Computed properties of KInH2 (Cmcm)

This crystal was built from KGaH2 (Cmcm) by replacing Ga by In.

Our DFT code relaxed the cell in HSE06, with our DFT code's soft PAW datasets, plane waves to 420 eV, Gaussian smearing of 0.02 eV. A copy was also relaxed with r2SCAN (our DFT code), the machine-learned potential MACE-MPA-0 and rSCAN (VASP).

Computing times, on virtual CPUs of a shared AMD EPYC server
Method | k-points | One run
HSE06 (our DFT code) | 5×5×6 | 48 s on 2 CPUs
r2SCAN (our DFT code) | 5×5×6 | 33 s on 1 CPU
rSCAN (VASP) | 5×5×6 | not given
PBEsol0 (our DFT code) | 3×3×4 | 39 s on 1 CPU
MACE-MPA-0 | n/a | under 1 s on 1 CPU
One run is the wall time to compute the 8-atom cell from scratch, at fixed geometry with those k-points, plus any analysis of its bands, orbitals and charges, which differs between methods. Semilocal runs correct the energies, forces and stresses of PBEsol0 (our DFT code) for a coarse k-mesh, and a single run's time leaves them out.

{"space_group": "Cmcm (No. 63)", "abc_angstrom": [5.592, 12.746, 4.971], "angles": [90, 90, 90], "sites": [["H", "8g", 0.2557, 0.1491, 0.25], ["K", "4c", 0, 0.1557, 0.75], ["In", "4c", 0, 0.5538, 0.25]]}

K has 6 H at 2.84 to 2.87 Å.

Property | Method and value
Band gap (eV) | HSE06 gives 1.60, r2SCAN gives 1.35, rSCAN gives 1.33
Formation energy (eV/atom) | HSE06 gives −0.172, r2SCAN gives −0.228, MACE-MPA-0 gives −0.163, rSCAN gives −0.225
Volume per atom (Å³) | HSE06 gives 22.15, r2SCAN gives 21.66, MACE-MPA-0 gives 22.47, rSCAN gives 21.60
Bulk modulus (GPa) | MACE-MPA-0 gives 17
Harmonic-mean electron mass (m_e) | r2SCAN gives 0.134, rSCAN gives 0.133
Shear modulus (GPa) | MACE-MPA-0 gives 9
Debye temperature from elasticity (K) | MACE-MPA-0 gives 203

The hybrid PBEsol0 in our DFT code disagrees on the band gap, giving 2.37 eV. Local-orbital LDA in the program SIESTA disagrees on the volume per atom, giving 19.46 Å³.

At 0 K, HSE06 finds no imaginary vibration at the zone centre.